Relaxed structures: TiNi2Ga

One point defect at a time was put into TiNi2Ga: Ti vacancy; Ni-on-Ti antisite; Ga-on-Ni antisite. The perfect cell has 32 atoms. Its lattice was held, and the atoms relaxed.

TiNi2Ga (P4/mmm), relaxed in r2SCAN+rVV10:
{"group": "P4/mmm", "cell": {"a": 3.012, "c": 5.559}, "sites": [["Ga", "1a", 0, 0, 0], ["Ni", "2h", 0.5, 0.5, 0.2542], ["Ti", "1b", 0, 0, 0.5]]}

A neutral Ti vacancy in TiNi2Ga (P4/mmm), 32-atom cell, relaxed in r2SCAN:
{"group": "I4/mmm", "cell": {"a": 8.547, "c": 11.153}, "sites": [["Ga", "4d", 0, 0.5, 0.25], ["Ga", "4e", 0, 0, 0.2416], ["Ga", "8f", 0.25, 0.25, 0.25], ["Ni", "16n", 0, 0.2475, 0.3799], ["Ni", "16n", 0, 0.2563, 0.132], ["Ti", "2b", 0, 0, 0.5], ["Ti", "4c", 0, 0.5, 0], ["Ti", "8h", 0.2395, 0.2395, 0]]}

A neutral Ti vacancy in TiNi2Ga (P4/mmm), 32-atom cell, relaxed in PBEsol:
{"group": "I4/mmm", "cell": {"a": 8.523, "c": 11.083}, "sites": [["Ga", "4d", 0, 0.5, 0.25], ["Ga", "4e", 0, 0, 0.241], ["Ga", "8f", 0.25, 0.25, 0.25], ["Ni", "16n", 0, 0.2469, 0.3795], ["Ni", "16n", 0, 0.2551, 0.1301], ["Ti", "2b", 0, 0, 0.5], ["Ti", "4c", 0, 0.5, 0], ["Ti", "8h", 0.2404, 0.2404, 0]]}

A neutral Ni-on-Ti antisite in TiNi2Ga (P4/mmm), 32-atom cell, relaxed in r2SCAN:
{"group": "I4/mmm", "cell": {"a": 8.547, "c": 11.153}, "sites": [["Ga", "4d", 0, 0.5, 0.25], ["Ga", "4e", 0, 0, 0.242], ["Ga", "8f", 0.25, 0.25, 0.25], ["Ni", "2a", 0, 0, 0], ["Ni", "16n", 0, 0.2486, 0.3802], ["Ni", "16n", 0, 0.255, 0.1303], ["Ti", "2b", 0, 0, 0.5], ["Ti", "4c", 0, 0.5, 0], ["Ti", "8h", 0.2392, 0.2392, 0]]}

A neutral Ni-on-Ti antisite in TiNi2Ga (P4/mmm), 32-atom cell, relaxed in PBEsol:
{"group": "I4/mmm", "cell": {"a": 8.523, "c": 11.083}, "sites": [["Ga", "4d", 0, 0.5, 0.25], ["Ga", "4e", 0, 0, 0.2421], ["Ga", "8f", 0.25, 0.25, 0.25], ["Ni", "2a", 0, 0, 0], ["Ni", "16n", 0, 0.2485, 0.3802], ["Ni", "16n", 0, 0.2549, 0.1296], ["Ti", "2b", 0, 0, 0.5], ["Ti", "4c", 0, 0.5, 0], ["Ti", "8h", 0.2395, 0.2395, 0]]}

A neutral Ga-on-Ni antisite in TiNi2Ga (P4/mmm), 32-atom cell, relaxed in r2SCAN:
{"group": "I4mm", "cell": {"a": 8.547, "c": 11.153}, "sites": [["Ga", "2a", 0, 0, 0.1087], ["Ga", "8d", 0, 0.2514, 0.5015], ["Ga", "8d", 0, 0.2669, 0.9963], ["Ni", "2a", 0, 0, 0.3816], ["Ni", "2a", 0, 0, 0.6301], ["Ni", "2a", 0, 0, 0.8777], ["Ni", "4b", 0, 0.5, 0.1331], ["Ni", "4b", 0, 0.5, 0.3646], ["Ni", "8c", 0.248, 0.248, 0.1292], ["Ni", "8c", 0.2499, 0.2499, 0.372], ["Ti", "8d", 0, 0.2484, 0.7499], ["Ti", "8d", 0, 0.25, 0.2527]]}

A neutral Ga-on-Ni antisite in TiNi2Ga (P4/mmm), 32-atom cell, relaxed in PBEsol:
{"group": "I4mm", "cell": {"a": 8.523, "c": 11.083}, "sites": [["Ga", "2a", 0, 0, 0.1102], ["Ga", "8d", 0, 0.2514, 0.5015], ["Ga", "8d", 0, 0.2663, 0.9963], ["Ni", "2a", 0, 0, 0.3813], ["Ni", "2a", 0, 0, 0.6299], ["Ni", "2a", 0, 0, 0.8769], ["Ni", "4b", 0, 0.5, 0.1332], ["Ni", "4b", 0, 0.5, 0.3644], ["Ni", "8c", 0.2482, 0.2482, 0.1294], ["Ni", "8c", 0.2498, 0.2498, 0.3718], ["Ti", "8d", 0, 0.2483, 0.7498], ["Ti", "8d", 0, 0.2502, 0.2527]]}

A neutral Ga-on-Ni antisite in TiNi2Ga (P4/mmm), 32-atom cell, relaxed in r2SCAN+rVV10:
{"group": "I4mm", "cell": {"a": 8.519, "c": 11.119}, "sites": [["Ga", "2a", 0, 0, 0.1088], ["Ga", "8d", 0, 0.2516, 0.5016], ["Ga", "8d", 0, 0.2666, 0.9963], ["Ni", "2a", 0, 0, 0.3822], ["Ni", "2a", 0, 0, 0.6297], ["Ni", "2a", 0, 0, 0.8778], ["Ni", "4b", 0, 0.5, 0.1328], ["Ni", "4b", 0, 0.5, 0.365], ["Ni", "8c", 0.2479, 0.2479, 0.1286], ["Ni", "8c", 0.2499, 0.2499, 0.3725], ["Ti", "8d", 0, 0.2484, 0.7498], ["Ti", "8d", 0, 0.2499, 0.2527]]}
